Triclinic Ba4Si2SeS7 from first principles

Ba4Si2SeS7 was built from Ba2SiSe4 (P21/m) by replacing 87.5% of the Se by S in an ordered pattern.

HSE06: hybrid DFT (VASP), gave the structure
r2SCAN: meta-GGA DFT (VASP), relaxed for itself
MACE-MPA-0: machine-learned potential, relaxed for itself

Computing times, on virtual CPUs of a shared Intel Xeon server
Method | k-points | One run
HSE06 (VASP) | 3×3×2 | not given
r2SCAN (VASP) | 4×4×3 | not given
TASK (GPAW) | 4×4×3 | 4.5 min on 4 CPUs
revM11 (VASP) | 2×2×2 | not given
MACE-MPA-0 | n/a | under 1 s on 1 CPU
One run is the wall time to compute the 14-atom cell from scratch, at fixed geometry with those k-points, plus any analysis of its bands, orbitals and charges, which differs between methods. Semilocal runs correct the energies, forces and stresses of HSE06 (VASP) for a coarse k-mesh, and a single run's time leaves them out.

The formation energy's elemental references include the S8 molecule. The HSE06 k-mesh is coarse, which can put its gap about 0.05 eV off.

The crystal is triclinic (P1). Its primitive cell in POSCAR format:
Ba4Si2SeS7
1.0
6.708 0.0203 0.0249
0.0206 6.8271 0.0082
-2.8617 0.0015 8.4956
Si S Se Ba
2 7 1 4
Direct
0.7932 0.2544 0.2131
0.2034 0.7507 0.786
0.585 0.2538 0.3489
0.4116 0.747 0.6496
0.6494 0.2506 0.965
0.3507 0.7487 0.0332
0.9938 0.4982 0.2721
0.0023 0.505 0.7269
0.0027 0.9978 0.7264
0.0119 0.9928 0.2783
0.2104 0.251 0.0378
0.7877 0.7466 0.9577
0.2902 0.2565 0.5776
0.7076 0.7468 0.4274

Band gap (eV): HSE06 gives 3.86, r2SCAN gives 3.33
Formation energy (eV/atom): HSE06 gives −1.772, r2SCAN gives −1.875, MACE-MPA-0 gives −1.609
Volume per atom (Å³): HSE06 gives 27.83, r2SCAN gives 27.69, MACE-MPA-0 gives 28.52
Bulk modulus (GPa): MACE-MPA-0 gives 29

revM11 typically makes a semiconductor's gap 4.3 eV too wide. The hybrid revM11 in the program VASP disagrees on the band gap, giving 8.56 eV.

At 0 K, MACE-MPA-0 finds no imaginary vibration in a supercell of 56 atoms. Its HSE06 energy of mixing from Ba2SiSe4 and Ba2SiS4 in the P21/m structure is +7 meV/atom.